Crystal record: NiAgSn2 (P21/m)

This crystal was modelled from NiCuSn2 (P21/m) by replacing Cu by Ag.

How was it computed?
Structure relaxed by PBEsol in a DFT program. Also run on that structure: the hybrid HSE12s. Relaxed separately: the hybrid HSE06 and the machine-learned potential PET-OMat-S.

Computing times, on virtual CPUs of a shared Intel Xeon server
Method | k-points | One run
PBEsol | 8×10×6 | 2.7 min on 1 CPU
HSE12s | 7×8×5 | 1.9 min on 8 CPUs
HSE06 | 7×8×5 | 1.8 min on 8 CPUs
PET-OMat-S | n/a | under 1 s on 1 CPU
One run is the wall time to compute the 8-atom cell from scratch, at fixed geometry with those k-points, plus any analysis of its bands, orbitals and charges, which differs between methods.

The properties listed below are for a state with no moment on Ni. HSE06 tends to make a metal's bands too wide and its moments too large, so a GGA is often nearer to measurement. HSE12s tends to make a metal's bands too wide and its moments too large, so a GGA is often nearer to measurement. HSE12s is a refit of the screened hybrid HSE06, with more exact exchange of half the range. The density of states is a broadened average over interpolated bands, and can be 20% or more from the value at the Fermi level itself.

Where are the atoms?
The crystal is monoclinic, P21/m (No. 11), with a = 5.477 Å, b = 4.063 Å, c = 7.189 Å, β = 111.6°. Its sites are Ni 2e (0.137, 3/4, 0.294); Ag 2e (0.413, 1/4, 0.227); Sn 2e (0.241, 1/4, 0.562), 2e (0.829, 1/4, 0.080).

What does the calculation predict?
Property | Method and value
Formation energy (eV/atom) | PBEsol gives −0.073, HSE06 gives −0.009, PET-OMat-S gives −0.024
Volume per atom (Å³) | PBEsol gives 18.59, HSE06 gives 19.20, PET-OMat-S gives 19.65
Density of states at E_F (states/eV per atom) | PBEsol gives 0.38, HSE06 gives 0.30, HSE12s gives 0.29
Highest phonon at Γ (cm⁻¹) | PBEsol gives 185, PET-OMat-S gives 192

It has no band gap in PBEsol, and the states at the Fermi level are mainly Sn p and Ni d. It has none in HSE12s or HSE06 either. r2SCAN in a DFT program has no result, as its relaxation didn't settle in 14 steps.

What is known of its stability?
At 0 K, PBEsol finds no imaginary vibration at the zone centre, though PET-OMat-S finds almost no stiffness against one strain.